Relaxed structures from a DFT study of Ta on Y's site in YOF (R-3m)

They can include metastable forms and reference structures, such as a clean host or a free molecule. Learned potentials proposed many of the starting structures, and made any amorphous part.

A periodic cell (F22O22TaY21, charge +1, net moment 1 μB), relaxed in HSE06:
66
Lattice="7.5924 -6.5752 0 -7.5924 -2.1917 6.2998 -1.8981 -7.6711 -6.2998" pbc="T T T"
F -0.022 -8.776 -5.591
Y 3.779 -13.147 -4.6
Y -1.9 -9.848 -4.572
Y 1.888 -9.872 -4.544
O 1.94 -14.199 -3.956
O 3.789 -11.045 -3.953
O -1.909 -7.631 -3.988
O 1.859 -7.644 -3.978
O -0.048 -10.941 -3.945
O -0.017 -13.161 -2.284
O -5.729 -9.868 -2.329
O 1.933 -9.869 -2.322
O 5.691 -9.811 -2.325
O -1.895 -9.573 -2.269
O -0.137 -6.759 -2.187
O -3.66 -6.743 -2.174
Ta -1.9 -7.568 -1.886
Y 5.699 -7.64 -1.769
Y -3.829 -10.931 -1.72
Y 0.026 -10.934 -1.711
Y 3.822 -10.938 -1.727
Y -5.722 -7.711 -1.705
Y 1.929 -7.71 -1.706
Y -0.009 -4.353 -1.718
F 1.952 -12.054 -0.754
F -1.918 -11.939 -0.777
F 1.833 -5.497 -0.758
F -1.886 -5.407 -0.761
F -5.693 -12.025 -0.689
F -7.588 -8.785 -0.664
F 3.798 -8.792 -0.686
F -0.002 -2.204 -0.697
F -3.971 -8.899 -0.598
F 0.188 -8.9 -0.591
F -1.894 -7.631 0.334
F -1.886 -14.189 0.652
F 0.002 -11.1 0.721
F 5.702 -7.664 0.685
F -5.744 -7.626 0.703
F 1.973 -7.61 0.727
F -3.772 -4.382 0.714
F 0.006 -4.371 0.7
F 3.734 -4.373 0.682
F -3.801 -11.05 0.778
Y -7.588 -8.76 1.708
Y -3.817 -8.78 1.726
Y 0.019 -8.77 1.714
Y 3.797 -8.753 1.749
Y -1.895 -5.461 1.737
Y -1.897 -12.067 1.755
Y -5.689 -5.499 1.75
Y 1.888 -5.473 1.767
O -1.888 -9.814 2.242
O 1.889 -9.87 2.27
O -3.76 -6.605 2.266
O -0.033 -6.59 2.263
O -1.856 -3.26 2.337
O -7.594 -6.652 2.377
O -3.794 -8.778 4.011
O 0.001 -8.756 4.005
O -5.686 -5.476 3.99
O -1.912 -5.469 3.997
Y -3.796 -6.579 4.54
Y -0.022 -6.566 4.536
Y -5.705 -3.289 4.538
F -1.909 -7.65 5.64

A periodic cell (F22O22TaY21, net moment 2 μB), relaxed in HSE06:
66
Lattice="7.5924 -6.5752 0 -7.5924 -2.1917 6.2998 -1.8981 -7.6711 -6.2998" pbc="T T T"
F -0.007 -8.771 -5.594
Y 3.808 -13.159 -4.528
Y 1.893 -9.866 -4.535
Y -1.899 -9.844 -4.53
O -0.014 -10.95 -3.974
O 3.793 -10.977 -3.984
O -1.903 -7.668 -3.985
O 1.882 -7.662 -3.985
O -0.004 -13.152 -2.282
O -5.706 -9.867 -2.286
O 1.909 -9.867 -2.284
O -1.896 -9.782 -2.252
O 5.693 -9.845 -2.297
O -0.076 -6.622 -2.25
O -3.723 -6.614 -2.247
Ta -1.903 -7.676 -1.775
Y 3.817 -10.968 -1.729
Y -3.799 -10.941 -1.733
Y 0.003 -10.938 -1.728
Y -5.68 -7.68 -1.725
Y 1.881 -7.682 -1.731
Y 5.688 -7.661 -1.742
Y -0.02 -4.396 -1.728
F -5.695 -12.051 -0.675
F 1.917 -12.06 -0.698
F -1.906 -12.028 -0.694
F -7.593 -8.771 -0.671
F -3.804 -8.776 -0.69
F 0.017 -8.78 -0.678
F 3.797 -8.771 -0.672
F 1.875 -5.489 -0.704
F -1.896 -5.445 -0.686
F -0.004 -2.195 -0.676
F -1.897 -7.662 0.569
F -1.898 -14.237 0.694
F -3.807 -10.969 0.716
F 0.006 -10.988 0.702
F -5.699 -7.669 0.7
F 1.913 -7.657 0.709
F 5.695 -7.666 0.7
F -3.796 -4.38 0.713
F 0.01 -4.379 0.709
F 3.773 -4.386 0.701
Y -3.802 -8.766 1.742
Y -0.002 -8.765 1.735
Y -1.895 -5.475 1.742
Y -1.9 -12.058 1.757
Y -7.612 -8.777 1.77
Y 3.798 -8.763 1.76
Y -5.694 -5.485 1.761
Y 1.898 -5.474 1.767
O 1.891 -9.862 2.298
O -1.899 -9.845 2.283
O -7.594 -6.595 2.323
O -3.782 -6.584 2.294
O -0.012 -6.582 2.293
O 3.81 -6.563 2.325
O -1.885 -3.277 2.315
O -3.801 -8.769 4.011
O -0.005 -8.764 4.011
O -5.693 -5.484 4.009
O -1.899 -5.475 4.011
Y -3.792 -6.575 4.561
Y -0.004 -6.573 4.56
Y -5.704 -3.291 4.561
F -1.903 -7.665 5.63

A periodic cell (F22O22TaY21, charge -1, net moment 1 μB), relaxed in HSE06:
66
Lattice="7.5924 -6.5752 0 -7.5924 -2.1917 6.2998 -1.8981 -7.6711 -6.2998" pbc="T T T"
F 0.081 -8.863 -5.704
Y -1.914 -9.906 -4.616
Y 1.876 -9.843 -4.572
Y 3.893 -13.122 -4.487
O -1.799 -7.78 -4.302
O 1.93 -14.217 -3.961
O -0.065 -10.957 -3.964
O 3.721 -10.957 -3.997
O 1.889 -7.644 -4.013
O -0.006 -13.13 -2.265
O -5.743 -9.863 -2.327
O 1.892 -9.86 -2.344
O -1.936 -9.492 -2.339
O -0.021 -6.703 -2.278
O 5.675 -9.833 -2.235
Ta -1.956 -7.361 -2.206
O -3.858 -6.655 -2.098
Y 3.804 -10.989 -1.761
Y -0.048 -4.427 -1.763
Y -3.806 -10.881 -1.739
Y -0.017 -10.867 -1.724
Y -5.744 -7.698 -1.695
Y 1.903 -7.703 -1.735
Y 5.682 -7.648 -1.718
F -1.927 -11.895 -0.847
F -1.887 -5.652 -0.776
F -5.621 -12.037 -0.745
F 1.86 -11.953 -0.676
F -7.615 -8.783 -0.67
F 3.741 -8.801 -0.694
F 1.836 -5.49 -0.727
F -0.017 -2.201 -0.697
F -4.003 -8.902 -0.569
F 0.208 -8.874 -0.564
F -1.878 -14.104 0.606
F -3.767 -11.031 0.746
F -0.085 -11.025 0.728
F 5.633 -7.716 0.674
F -5.755 -7.594 0.694
F 1.965 -7.603 0.736
F -3.715 -4.404 0.675
F -0.066 -4.415 0.654
F 3.714 -4.352 0.673
F -1.912 -7.701 0.801
Y -3.788 -8.772 1.74
Y -0.038 -8.771 1.727
Y -7.625 -8.704 1.74
Y 3.793 -8.74 1.744
Y -5.699 -5.465 1.745
Y -1.919 -12.102 1.825
Y -1.906 -5.519 1.762
Y 1.925 -5.48 1.777
O -1.913 -9.883 2.339
O 1.885 -9.862 2.262
O -3.823 -6.574 2.313
O 0.02 -6.569 2.3
O -7.55 -6.538 2.335
O -1.887 -3.29 2.335
O -3.795 -8.757 4.034
O -0.011 -8.755 4.01
O -5.704 -5.468 4.024
O -1.903 -5.497 3.993
Y -0.011 -6.553 4.545
Y -5.713 -3.296 4.547
Y -3.811 -6.566 4.57
F -1.889 -7.652 5.666

A periodic cell (F22O22TaY21, charge -2), relaxed in HSE06:
66
Lattice="7.5924 -6.5752 0 -7.5924 -2.1917 6.2998 -1.8981 -7.6711 -6.2998" pbc="T T T"
F 0.147 -8.888 -5.752
Y -1.934 -9.88 -4.582
Y 1.885 -9.871 -4.578
Y 3.931 -13.218 -4.404
O -1.665 -7.797 -4.345
O 3.74 -10.956 -4.005
O -0.042 -10.949 -3.968
O 1.893 -7.643 -4.012
O -0.022 -13.126 -2.264
O -5.744 -9.879 -2.298
O 1.887 -9.849 -2.349
O 5.683 -9.823 -2.261
O -1.861 -9.623 -2.313
O -0.135 -6.732 -2.319
Ta -2.115 -7.512 -2.21
O -3.888 -6.533 -1.897
Y -3.788 -10.869 -1.775
Y 1.845 -7.695 -1.751
Y -0.078 -4.457 -1.761
Y 3.796 -10.955 -1.747
Y -0.015 -10.882 -1.729
Y -5.703 -7.688 -1.733
Y 5.673 -7.642 -1.724
F -5.58 -12.057 -0.772
F -1.937 -11.927 -0.783
F 1.787 -5.528 -0.774
F -7.604 -8.775 -0.683
F -3.825 -8.829 -0.655
F 3.738 -8.772 -0.697
F -1.859 -5.529 -0.697
F -0.027 -2.201 -0.694
F 1.785 -11.917 -0.624
F 0.231 -8.889 -0.546
F -1.869 -14.128 0.62
F 3.644 -4.34 0.624
F -3.792 -10.975 0.727
F 5.633 -7.707 0.655
F -5.7 -7.627 0.672
F 1.957 -7.6 0.735
F -3.767 -4.379 0.692
F -0.009 -4.397 0.681
F -0.105 -11.005 0.776
F -1.906 -7.692 0.808
Y -3.786 -8.763 1.738
Y -0.031 -8.767 1.73
Y -7.591 -8.72 1.721
Y -5.702 -5.454 1.745
Y -1.905 -5.518 1.73
Y -1.931 -12.1 1.8
Y 3.815 -8.711 1.768
Y 1.907 -5.462 1.775
O -1.926 -9.87 2.335
O 1.889 -9.853 2.276
O -7.558 -6.556 2.33
O -3.824 -6.564 2.305
O 0.015 -6.577 2.3
O 3.771 -6.528 2.33
O -1.907 -3.325 2.306
O -3.813 -8.753 4.02
O -0.012 -8.761 4.01
O -5.708 -5.475 4.024
O -1.887 -5.497 3.977
Y -3.799 -6.56 4.566
Y -0.014 -6.557 4.555
Y -5.716 -3.305 4.554
F -1.897 -7.656 5.625

A periodic cell (F22O22TaY21, charge -3, net moment 1 μB), relaxed in HSE06:
66
Lattice="7.5924 -6.5752 0 -7.5924 -2.1917 6.2998 -1.8981 -7.6711 -6.2998" pbc="T T T"
F 0.114 -8.856 -5.73
Y -1.944 -9.876 -4.558
Y 1.883 -9.85 -4.599
Y 3.855 -13.188 -4.513
O -1.728 -7.761 -4.359
O -0.01 -10.954 -4.005
O 3.705 -10.942 -4.039
O 1.914 -7.646 -4.032
O 1.905 -9.846 -2.363
O -0.016 -13.132 -2.276
O 5.681 -9.807 -2.261
O -1.756 -9.702 -2.312
Ta -2.244 -7.449 -2.349
O -0.042 -6.78 -2.316
O -3.91 -6.51 -1.942
Y 3.817 -10.939 -1.765
Y -3.739 -10.769 -1.795
Y -5.688 -7.724 -1.762
Y -0.134 -4.544 -1.778
Y 0.008 -10.892 -1.742
Y 1.856 -7.706 -1.745
Y 5.683 -7.645 -1.733
F -5.599 -12.042 -0.759
F -1.929 -11.945 -0.79
F 1.795 -5.519 -0.754
F -7.606 -8.776 -0.687
F 3.752 -8.781 -0.695
F -0.033 -2.184 -0.687
F 1.811 -11.91 -0.614
F -3.89 -8.837 -0.557
F -1.885 -5.487 -0.6
F 0.261 -8.919 -0.524
F -1.869 -14.126 0.589
F 5.619 -7.698 0.617
F 3.683 -4.355 0.606
F -3.764 -10.986 0.722
F -5.726 -7.607 0.672
F 1.956 -7.608 0.729
F -3.785 -4.362 0.712
F -0.004 -4.386 0.681
F -0.108 -11.024 0.782
F -1.902 -7.7 0.847
Y -0.031 -8.772 1.727
Y -7.594 -8.711 1.741
Y -1.912 -5.517 1.742
Y -5.705 -5.448 1.745
Y -1.933 -12.137 1.803
Y -3.78 -8.768 1.75
Y 3.841 -8.695 1.782
Y 1.888 -5.45 1.752
O -1.921 -9.883 2.336
O 1.878 -9.851 2.281
O -7.544 -6.559 2.325
O -3.832 -6.563 2.305
O 0.015 -6.573 2.294
O 3.726 -6.502 2.29
O -1.898 -3.343 2.292
O -0.016 -8.751 4.008
O -3.803 -8.744 4.031
O -5.714 -5.481 4.025
O -1.892 -5.497 3.983
O -3.876 -2.224 4.003
Y -0.008 -6.537 4.544
Y -3.806 -6.54 4.559
Y -5.731 -3.319 4.556
F -1.889 -7.65 5.627

A periodic cell (F22O22TaY21, charge -4), relaxed in HSE06:
66
Lattice="7.5924 -6.5752 0 -7.5924 -2.1917 6.2998 -1.8981 -7.6711 -6.2998" pbc="T T T"
F 0.148 -8.895 -5.735
Y -1.944 -9.894 -4.579
Y 1.902 -9.853 -4.565
Y 3.947 -13.241 -4.368
O -1.646 -7.813 -4.316
O 1.9 -14.182 -3.959
O 3.744 -10.979 -3.99
O 1.876 -7.643 -3.994
O -0.014 -10.929 -3.949
O -0.015 -13.13 -2.259
O -5.73 -9.86 -2.298
O 1.904 -9.859 -2.328
O 5.694 -9.801 -2.288
O -1.829 -9.66 -2.294
O -0.185 -6.735 -2.286
Ta -2.124 -7.57 -2.182
O 3.664 -6.616 -2.223
Y -3.778 -10.846 -1.773
O -3.855 -6.522 -1.848
Y -0.003 -10.915 -1.709
Y 3.839 -10.929 -1.715
Y -5.695 -7.677 -1.719
Y 1.814 -7.705 -1.722
Y -0.064 -4.409 -1.732
F -5.59 -12.042 -0.766
F 1.742 -5.531 -0.762
F -1.917 -11.908 -0.731
F -7.566 -8.78 -0.657
F -3.799 -8.812 -0.661
F 3.761 -8.786 -0.689
F -0.02 -2.221 -0.673
F 1.795 -11.939 -0.636
F -1.846 -5.346 -0.613
F 0.242 -8.92 -0.497
F -1.855 -14.162 0.621
F -1.899 -7.652 0.569
F 3.643 -4.317 0.595
F -3.824 -10.981 0.726
F 5.647 -7.694 0.65
F -5.7 -7.63 0.671
F 2.02 -7.582 0.712
F 0.058 -4.358 0.717
F -3.821 -4.346 0.7
F -0.075 -11.049 0.773
Y -7.569 -8.73 1.726
Y -1.926 -12.128 1.783
Y -3.682 -8.681 1.809
Y -0.135 -8.702 1.803
Y 3.82 -8.721 1.761
Y -1.892 -5.623 1.791
Y -5.731 -5.413 1.754
Y 1.948 -5.435 1.766
O 0.12 -6.526 2.241
O -1.928 -9.977 2.254
O 1.889 -9.825 2.283
O -7.562 -6.587 2.349
O -3.905 -6.491 2.253
O -1.909 -3.32 2.292
O -5.705 -5.482 4.023
O -1.854 -5.344 4.036
O 0.097 -8.826 4.071
Y -1.92 -9.706 4.498
Y -3.668 -6.611 4.493
Y -0.107 -6.629 4.487
Y -5.666 -3.333 4.561
F -1.896 -7.644 5.733

A periodic cell (F22O22TaY21), relaxed in HSE06:
66
Lattice="7.5924 -6.5752 0 -7.5924 -2.1917 6.2998 -1.8981 -7.6711 -6.2998" pbc="T T T"
F 0.006 -8.794 -5.619
Y 3.772 -13.2 -4.582
Y -1.956 -9.866 -4.576
Y 1.89 -9.868 -4.545
O -1.81 -7.608 -4.123
O 1.888 -14.181 -3.958
O 3.783 -11 -4.007
O 1.88 -7.652 -3.964
O -0.018 -10.926 -3.941
O 0.009 -13.153 -2.255
O -5.725 -9.879 -2.26
O 1.936 -9.866 -2.311
O 5.692 -9.843 -2.334
O -0.29 -6.765 -2.309
O -1.768 -9.73 -2.206
O -3.618 -6.529 -2.204
Ta -2.169 -7.83 -2.137
Y -3.817 -10.95 -1.754
Y 0.077 -10.96 -1.689
Y 3.837 -10.897 -1.703
Y -5.671 -7.697 -1.747
Y 1.828 -7.703 -1.713
Y 5.683 -7.663 -1.746
Y -0.07 -4.443 -1.717
F -3.678 -8.707 -0.782
F 1.781 -5.549 -0.78
F -5.675 -12.051 -0.684
F 1.958 -12.073 -0.723
F -1.919 -11.974 -0.73
F -7.569 -8.762 -0.674
F 3.783 -8.767 -0.684
F -0.046 -2.212 -0.668
F -1.895 -5.238 -0.558
F 0.229 -8.899 -0.536
F -1.884 -14.195 0.658
F 0.009 -11.08 0.734
F -3.817 -10.91 0.693
F -5.626 -7.689 0.658
F -1.899 -7.668 0.74
F 5.662 -7.686 0.676
F 0.074 -4.361 0.735
F 3.711 -4.397 0.67
F 1.972 -7.607 0.758
F -3.859 -4.345 0.752
Y -1.901 -12.069 1.739
Y -7.536 -8.749 1.698
Y -0.004 -8.746 1.743
Y -1.902 -5.512 1.737
Y -3.769 -8.755 1.78
Y 3.816 -8.742 1.795
Y -5.695 -5.463 1.79
Y 1.877 -5.454 1.789
O -1.888 -9.868 2.298
O 1.882 -9.848 2.329
O -7.573 -6.635 2.346
O -3.812 -6.568 2.325
O 0.002 -6.57 2.326
O -1.878 -3.337 2.321
O -3.805 -8.77 4.02
O -0.02 -8.753 4.041
O -5.724 -5.484 4.04
O -1.911 -5.489 4.03
Y -3.815 -6.573 4.572
Y -0.008 -6.563 4.577
Y -5.729 -3.299 4.577
F -1.921 -7.669 5.659

A periodic cell (F22O22TaY21, charge -2, net moment 2 μB), relaxed in HSE06:
66
Lattice="7.5924 -6.5752 0 -7.5924 -2.1917 6.2998 -1.8981 -7.6711 -6.2998" pbc="T T T"
F 0.023 -8.796 -5.688
Y -1.816 -9.884 -4.567
Y 3.727 -13.105 -4.535
Y 1.852 -9.82 -4.498
O -2.005 -7.604 -4.109
O 0.051 -11.068 -4.027
O 3.807 -10.92 -4.028
O -3.98 -6.484 -2.359
O 0.022 -13.176 -2.288
O 2.002 -9.911 -2.253
O 5.707 -9.832 -2.316
Ta -1.207 -8.071 -2.322
O -1.952 -9.953 -2.244
O 0.048 -6.485 -2.228
Y 0.062 -10.94 -1.783
Y 1.904 -7.725 -1.798
Y -3.827 -10.956 -1.724
Y 3.85 -11.019 -1.738
Y -5.649 -7.676 -1.743
Y 5.679 -7.663 -1.736
Y -0.028 -4.363 -1.719
F -5.691 -12.054 -0.69
F -1.864 -12.076 -0.704
F -7.579 -8.791 -0.679
F 3.812 -8.749 -0.688
F 1.94 -5.488 -0.684
F -0.003 -2.189 -0.683
F 1.855 -12.041 -0.631
F -3.969 -8.853 -0.622
F -0.039 -8.773 -0.569
F -1.893 -5.276 -0.586
F -1.885 -14.232 0.665
F -3.752 -11.006 0.671
F -0.019 -10.96 0.705
F 1.881 -7.701 0.66
F 5.689 -7.691 0.668
F -5.72 -7.627 0.712
F -3.854 -4.368 0.717
F 0.069 -4.383 0.707
F 3.808 -4.374 0.674
F -1.899 -7.634 0.855
Y -1.902 -12.061 1.731
Y -7.538 -8.822 1.728
Y 3.806 -8.789 1.723
Y -3.743 -8.731 1.69
Y -5.727 -5.479 1.749
Y -1.898 -5.487 1.725
Y 1.91 -5.524 1.739
Y -0.032 -8.749 1.755
O -5.578 -9.83 2.239
O -1.891 -9.87 2.304
O 1.866 -9.858 2.296
O -7.602 -6.585 2.31
O 0.017 -6.563 2.321
O 3.771 -6.628 2.257
O -3.825 -6.539 2.312
O -1.887 -3.294 2.283
O -3.778 -8.756 3.993
O -0.008 -8.756 4.024
O -5.706 -5.467 4.021
O -1.9 -5.489 4.012
O -3.819 -2.222 3.965
Y -5.698 -3.281 4.537
Y -3.804 -6.581 4.556
Y 0.013 -6.552 4.575
F -1.904 -7.666 5.606

A periodic cell (F22O22TaY21, charge -1, net moment 3 μB), relaxed in HSE06:
66
Lattice="7.5924 -6.5752 0 -7.5924 -2.1917 6.2998 -1.8981 -7.6711 -6.2998" pbc="T T T"
F 0.07 -8.824 -5.67
Y 3.773 -13.151 -4.555
Y -1.905 -9.876 -4.59
Y 1.899 -9.858 -4.587
O -1.814 -7.693 -4.273
O -0.033 -10.965 -4.009
O 3.767 -10.969 -4.003
O 1.919 -7.65 -4.03
O 1.903 -9.848 -2.364
O -0.004 -13.133 -2.265
O -5.742 -9.873 -2.305
O 5.679 -9.865 -2.254
O -1.788 -9.62 -2.328
Ta -2.146 -7.456 -2.253
O -0.049 -6.739 -2.325
O -3.917 -6.505 -2.145
Y -3.769 -10.837 -1.759
Y -0.002 -10.876 -1.736
Y 3.763 -10.918 -1.73
Y -5.716 -7.696 -1.726
Y 1.859 -7.698 -1.737
Y 5.687 -7.658 -1.724
Y -0.056 -4.469 -1.745
F -1.921 -11.924 -0.807
F -1.925 -5.65 -0.771
F -5.637 -12.036 -0.729
F -7.602 -8.78 -0.678
F 3.747 -8.78 -0.686
F 1.822 -5.503 -0.723
F -0.02 -2.198 -0.681
F 1.856 -11.929 -0.636
F -3.909 -8.822 -0.572
F 0.252 -8.909 -0.531
F -1.876 -14.128 0.631
F -3.764 -11.003 0.724
F 5.636 -7.698 0.663
F -5.737 -7.602 0.68
F 1.955 -7.612 0.744
F -3.725 -4.378 0.695
F -0.068 -4.412 0.658
F 3.742 -4.374 0.66
F -0.081 -11.045 0.763
F -1.899 -7.694 0.839
Y -0.022 -8.765 1.732
Y -7.551 -8.746 1.711
Y -1.915 -12.081 1.79
Y -3.768 -8.762 1.754
Y 3.805 -8.741 1.764
Y -5.72 -5.472 1.755
Y -1.907 -5.512 1.761
Y 1.897 -5.476 1.771
O -1.907 -9.887 2.343
O 1.892 -9.87 2.282
O -7.583 -6.603 2.348
O -3.833 -6.563 2.313
O 0.016 -6.566 2.312
O 3.776 -6.545 2.312
O -1.866 -3.288 2.327
O -3.798 -8.753 4.035
O -0.01 -8.756 4.019
O -5.725 -5.487 4.029
O -1.902 -5.484 3.996
Y -3.805 -6.554 4.561
Y -0.01 -6.545 4.56
Y -5.717 -3.304 4.555
F -1.894 -7.656 5.652

A periodic cell (F22O22TaY21, charge +2), relaxed in DD-RSH-CAM:
66
Lattice="7.5924 -6.5752 0 -7.5924 -2.1917 6.2998 -1.8981 -7.6711 -6.2998" pbc="T T T"
F -0.043 -8.776 -5.579
Y 3.762 -13.137 -4.642
Y -1.89 -9.878 -4.614
Y 1.881 -9.876 -4.523
O -1.915 -7.646 -3.952
O 1.968 -14.188 -3.924
O 3.79 -11.057 -3.948
O -0.05 -10.93 -3.901
O 1.824 -7.637 -3.948
O 5.695 -9.786 -2.358
O -0.016 -13.184 -2.28
O 1.954 -9.87 -2.307
O -1.886 -9.537 -2.193
O -0.269 -6.754 -2.182
O -3.527 -6.733 -2.166
Ta -1.902 -7.669 -1.952
Y 5.696 -7.629 -1.788
Y -3.877 -10.976 -1.687
Y 0.085 -10.98 -1.681
Y 3.853 -10.905 -1.709
Y -5.724 -7.73 -1.697
Y 1.936 -7.718 -1.69
Y -0.021 -4.328 -1.709
F 1.995 -12.092 -0.799
F -1.921 -11.92 -0.789
F 1.788 -5.531 -0.809
F -5.706 -12.028 -0.678
F -7.573 -8.79 -0.663
F 3.806 -8.778 -0.688
F -1.876 -5.237 -0.65
F -0.006 -2.21 -0.691
F -3.98 -8.9 -0.625
F 0.217 -8.907 -0.601
F -1.887 -7.654 0.108
F -1.893 -14.213 0.647
F 0.03 -11.125 0.71
F 5.721 -7.658 0.692
F -5.75 -7.636 0.709
F 1.993 -7.598 0.75
F 3.71 -4.388 0.686
F 0.067 -4.337 0.734
F -3.828 -11.046 0.792
F -3.807 -4.349 0.754
Y -1.897 -12.057 1.736
Y -7.584 -8.754 1.67
Y -3.843 -8.798 1.731
Y 0.04 -8.773 1.716
Y -1.902 -5.424 1.736
Y 3.803 -8.752 1.757
Y -5.682 -5.496 1.761
Y 1.888 -5.474 1.784
O -1.885 -9.789 2.212
O -3.745 -6.62 2.248
O -0.057 -6.587 2.25
O 1.883 -9.863 2.283
O -7.6 -6.668 2.384
O -1.831 -3.246 2.366
O -3.801 -8.787 3.999
O -0.002 -8.747 4.004
O -5.685 -5.477 3.984
O -1.935 -5.473 4.005
O -3.839 -2.208 3.973
Y -3.812 -6.59 4.531
Y -0.035 -6.564 4.528
Y -5.712 -3.292 4.537
F -1.928 -7.652 5.632

A periodic cell (F22O22TaY21, charge +1, net moment 1 μB), relaxed in DD-RSH-CAM:
66
Lattice="7.5924 -6.5752 0 -7.5924 -2.1917 6.2998 -1.8981 -7.6711 -6.2998" pbc="T T T"
F -0.023 -8.777 -5.588
Y 3.781 -13.153 -4.598
Y -1.897 -9.842 -4.565
Y 1.888 -9.87 -4.542
O 1.94 -14.2 -3.956
O -1.909 -7.621 -3.986
O 1.862 -7.641 -3.978
O 3.79 -11.05 -3.95
O -0.044 -10.942 -3.945
O -0.015 -13.165 -2.285
O -5.73 -9.869 -2.33
O 1.935 -9.869 -2.321
O 5.69 -9.809 -2.33
O -1.894 -9.572 -2.274
O -0.148 -6.763 -2.189
O -3.649 -6.747 -2.175
Ta -1.9 -7.573 -1.889
Y 5.7 -7.641 -1.77
Y -3.826 -10.932 -1.721
Y 0.023 -10.934 -1.714
Y 3.824 -10.938 -1.723
Y -5.716 -7.712 -1.707
Y 1.922 -7.71 -1.707
Y -0.011 -4.353 -1.712
F 1.953 -12.055 -0.76
F -1.919 -11.935 -0.783
F 1.83 -5.498 -0.762
F -1.886 -5.391 -0.77
F -5.691 -12.025 -0.691
F -7.582 -8.786 -0.663
F 3.793 -8.791 -0.689
F -0.001 -2.206 -0.697
F -3.98 -8.906 -0.596
F 0.196 -8.907 -0.588
F -1.894 -7.625 0.321
F -1.885 -14.186 0.651
F 0.002 -11.105 0.723
F 5.704 -7.664 0.686
F -5.748 -7.624 0.707
F 1.974 -7.609 0.731
F -3.774 -4.38 0.717
F 0.007 -4.367 0.706
F 3.737 -4.373 0.685
F -3.803 -11.053 0.784
Y -7.59 -8.767 1.709
Y -3.815 -8.781 1.725
Y 0.017 -8.769 1.713
Y 3.799 -8.754 1.749
Y -1.897 -5.458 1.733
Y -1.897 -12.064 1.752
Y -5.691 -5.496 1.751
Y 1.89 -5.472 1.77
O -1.888 -9.812 2.245
O 1.887 -9.866 2.273
O -3.764 -6.606 2.269
O -0.034 -6.588 2.266
O -1.856 -3.26 2.338
O -7.596 -6.656 2.381
O -3.794 -8.78 4.01
O 0.002 -8.754 4.004
O -5.687 -5.477 3.988
O -1.915 -5.472 3.994
Y -3.798 -6.58 4.54
Y -0.02 -6.563 4.538
Y -5.705 -3.291 4.54
F -1.909 -7.651 5.639

A periodic cell (F22O22TaY21, net moment 2 μB), relaxed in DD-RSH-CAM:
66
Lattice="7.5924 -6.5752 0 -7.5924 -2.1917 6.2998 -1.8981 -7.6711 -6.2998" pbc="T T T"
F -0.007 -8.771 -5.593
Y 3.81 -13.16 -4.531
Y 1.894 -9.867 -4.535
Y -1.898 -9.843 -4.533
O 3.794 -10.979 -3.983
O -0.014 -10.949 -3.973
O -1.903 -7.669 -3.976
O 1.88 -7.662 -3.984
O -0.004 -13.151 -2.283
O -5.704 -9.866 -2.289
O 1.908 -9.867 -2.287
O -1.896 -9.78 -2.259
O 5.692 -9.846 -2.299
O -3.722 -6.615 -2.255
O -0.077 -6.623 -2.258
Ta -1.903 -7.676 -1.758
Y 3.816 -10.969 -1.729
Y -3.798 -10.941 -1.733
Y 0.002 -10.937 -1.728
Y -5.679 -7.678 -1.725
Y 1.88 -7.682 -1.73
Y 5.688 -7.662 -1.743
Y -0.02 -4.397 -1.727
F -5.694 -12.05 -0.676
F 1.917 -12.06 -0.699
F -1.906 -12.028 -0.695
F -7.593 -8.771 -0.673
F -3.808 -8.778 -0.69
F 0.023 -8.783 -0.678
F 3.797 -8.771 -0.673
F 1.874 -5.49 -0.706
F -1.896 -5.438 -0.686
F -0.003 -2.195 -0.679
F -1.897 -7.661 0.576
F -1.898 -14.237 0.695
F -3.807 -10.969 0.718
F 0.005 -10.989 0.703
F -5.7 -7.669 0.702
F 1.914 -7.656 0.711
F 5.695 -7.666 0.701
F -3.796 -4.379 0.715
F 0.011 -4.379 0.71
F 3.772 -4.385 0.701
Y -3.803 -8.767 1.742
Y -0.002 -8.765 1.735
Y -1.896 -5.475 1.742
Y -1.899 -12.058 1.757
Y -7.614 -8.778 1.768
Y 3.797 -8.763 1.76
Y -5.695 -5.485 1.761
Y 1.898 -5.473 1.768
O 1.891 -9.862 2.299
O -1.899 -9.845 2.285
O -7.594 -6.596 2.324
O -3.783 -6.584 2.295
O -0.012 -6.582 2.295
O 3.812 -6.563 2.325
O -1.884 -3.275 2.316
O -3.801 -8.769 4.01
O -0.005 -8.764 4.01
O -5.693 -5.484 4.007
O -1.898 -5.474 4.01
Y -3.792 -6.575 4.56
Y -0.004 -6.573 4.559
Y -5.704 -3.291 4.56
F -1.903 -7.666 5.628
